Relaxed structures: GeSi2

In GeSi2, one Ge atom in 8 (site 2 of 2) was replaced by Al or In. All runs used one cell of 24 atoms, in which the atoms and the lattice relaxed.

Al substituting for Ge (site 2 of 2) in GeSi2 (P3m1), 1 in 8, spin-polarized, relaxed in PBE (Quantum ESPRESSO):
{"group": "P3m1", "cell": {"a": 7.855, "c": 9.664}, "sites": [["Al", "1a", 0, 0, 0.0815], ["Ge", "1b", "1/3", "2/3", 0.7511], ["Ge", "3d", 0.0016, 0.5008, 0.0852], ["Ge", "3d", 0.3333, 0.1666, 0.7457], ["Si", "1a", 0, 0, 0.8303], ["Si", "1b", "1/3", "2/3", 0.5008], ["Si", "1c", "2/3", "1/3", 0.1695], ["Si", "1c", "2/3", "1/3", 0.4136], ["Si", "3d", 0.1671, 0.3343, 0.1738], ["Si", "3d", 0.1679, 0.3357, 0.4176], ["Si", "3d", 0.3348, 0.1674, 0.4946], ["Si", "3d", 0.5005, 0.001, 0.8343]]}

In substituting for Ge (site 2 of 2) in GeSi2 (P3m1), 1 in 8, spin-polarized, relaxed in PBE (Quantum ESPRESSO):
{"group": "P3m1", "cell": {"a": 7.888, "c": 9.718}, "sites": [["Ge", "1b", "1/3", "2/3", 0.7536], ["Ge", "3d", 0.0003, 0.5001, 0.0849], ["Ge", "3d", 0.3359, 0.1679, 0.7435], ["In", "1a", 0, 0, 0.0794], ["Si", "1a", 0, 0, 0.8183], ["Si", "1b", "1/3", "2/3", 0.5053], ["Si", "1c", "2/3", "1/3", 0.1694], ["Si", "1c", "2/3", "1/3", 0.4117], ["Si", "3d", 0.1688, 0.3376, 0.4203], ["Si", "3d", 0.1732, 0.3464, 0.1781], ["Si", "3d", 0.3365, 0.1682, 0.4932], ["Si", "3d", 0.5004, 0.0008, 0.8341]]}
